Computed properties of Ag2HgSnS2Se2 (Cm)

Ag2HgSnS2Se2 was modelled from Ag2HgSnS2Se2 (Fmm2) by rearranging the S and Se atoms into a pattern of space group Cm.

We optimised the atoms and lattice with plane-wave r2SCAN in VASP, keeping the symmetry. We then ran the hybrid HSE06 (VASP) on the result. For comparison we relaxed it with PBEsol (VASP).

Computing times, on virtual CPUs of a shared Intel Xeon server
Method | k-points | One run
r2SCAN (VASP) | 4×4×3 | 4.9 min on 4 CPUs
PBEsol (VASP) | 4×4×3 | 3.6 min on 2 CPUs
r2SCAN+D3(BJ) (VASP) | 4×4×3 | 8.1 min on 2 CPUs
TM (VASP) | 4×4×3 | 19 min on 8 CPUs
B3PW91 (VASP) | 2×2×2 | 4.5 min on 8 CPUs
HSE06 (VASP) | 2×2×2 | 4.4 min on 8 CPUs
One run is the wall time to compute the 16-atom cell from scratch, at fixed geometry with those k-points, plus any analysis of its bands, orbitals and charges, which differs between methods.

Spin-orbit coupling is left out of the properties listed below, though the crystal holds Hg. The formation energy's elemental references include the S8 molecule. Optical values are for the mean permittivity over polarisations, from direct transitions, broadened by 0.1 eV or more, and lack excitons, local fields and phonons. They have a k-mesh of their own (6×6×4), which can leave them a few per cent off. For HSE06 they come from the transitions of r2SCAN, all moved by the difference between the direct gaps, which can jump by a few tenths of an eV where that gap changes its k-point or its bands. The onset of absorption is not the band gap. In tests on known crystals, it was typically 23% too low in PBEsol and 8% too low in r2SCAN, but 9% too high with the hybrid HSE06.

The crystal is monoclinic (Cm). Its primitive cell in extended XYZ format, in Å:
16
Lattice="0.0101 4.1705 -6.0621 -0.0101 4.1705 6.0621 8.3457 0 -0.0141" pbc="T T T"
S 2.211 4.171 4.625
S 2.021 4.171 -1.47
S 4.077 6.138 1.69
S 4.077 2.203 1.69
Se 6.339 4.171 -1.386
Se 6.151 4.171 4.697
Se 0.068 2.015 1.592
Se 0.068 6.326 1.592
Ag 2.198 6.24 -0.035
Ag 6.131 2.093 0.27
Ag 2.198 2.101 -0.035
Ag 6.131 6.248 0.27
Sn 4.129 4.171 3.133
Sn 0.053 4.171 -2.904
Hg 4.181 4.171 -2.955
Hg 0.016 4.171 3.189

Band gap (eV): r2SCAN gives 0.03, HSE06 gives 0.65, PBEsol gives 0.00
Formation energy (eV/atom): r2SCAN gives −0.294, PBEsol gives −0.218
Volume per atom (Å³): r2SCAN gives 26.37, PBEsol gives 25.58
Onset of strong absorption (10 per μm), in eV: r2SCAN gives 1.58, HSE06 gives 2.02

The r2SCAN gap is so narrow that the bands may be crossed or inverted. The hybrid B3PW91 in the program VASP disagrees on the band gap, giving 0.97 eV.

At 0 K, the machine-learned potential PET-OMat-S finds no imaginary vibration at the zone centre.